Computed properties of SrCaPbSnO6 (Cm)

This crystal was modelled from Ba2PbSnO6 (C2/m; itself made from BaSnO3 by substitution) by replacing Ba by Sr, then replacing 50% of the Sr by Ca in an ordered pattern.

How was it computed?
Structure relaxed by PBE in the program VASP. Also run on that structure: G0W0@PBE (VASP). Relaxed separately: the machine-learned potential SevenNet-0+D3(BJ).

Computing times, on virtual CPUs of a shared server
Method | k-points | One run
PBE (VASP) | 5×5×5 | not given
LAK (VASP) | 5×5×5 | not given
HSE06@PBE (GPAW) | 3×3×3 | 5.3 min on 4 CPUs
G0W0@PBE (VASP) | 2×2×2 | not given
SevenNet-0+D3(BJ) | n/a | under 1 s on 1 CPU
One run is the wall time to compute the 10-atom cell from scratch, at fixed geometry with those k-points, plus any analysis of its bands, orbitals and charges, which differs between methods.

A machine-learned potential finds that this structure, once disturbed, distorts and gains at least 21 meV per atom. The G0W0@PBE gap is rough, as its k-mesh is coarse. Spin-orbit coupling is left out of the properties listed below, though the crystal holds Pb.

Where are the atoms?
The crystal is monoclinic (Cm). Its primitive cell in extended XYZ format, in Å:
10
Lattice="2.8964 -5.0688 0.0222 5.8379 0.0188 0.0222 -2.9195 1.688 4.7835" pbc="T T T"
O 1.777 -2.692 4
O 4.033 -0.537 0.916
O 4.764 -2.755 3.079
O 3.219 -0.197 4
O 2.477 -3.228 0.916
O 1.123 -0.649 1.644
Sn 5.817 -3.364 4.823
Ca 5.9 -3.411 1.084
Sr -0.045 0.026 3.685
Pb 2.915 -1.685 2.408

What does the calculation predict?
Property | Method and value
Band gap (eV) | PBE gives 0.95, G0W0@PBE gives 1.66
Formation energy (eV/atom) | PBE gives −1.960, SevenNet-0+D3(BJ) gives −2.104
Volume per atom (Å³) | PBE gives 14.23, SevenNet-0+D3(BJ) gives 13.91
Harmonic-mean electron mass (m_e) | PBE gives 0.410
Harmonic-mean hole mass (m_e) | PBE gives 1.84

In PBE the gap is indirect; the valence edge is mainly O p.

What is known of its stability?
At 0 K, SevenNet-0+D3(BJ) finds it unstable, with imaginary vibration at the zone centre (down to 66i cm⁻¹).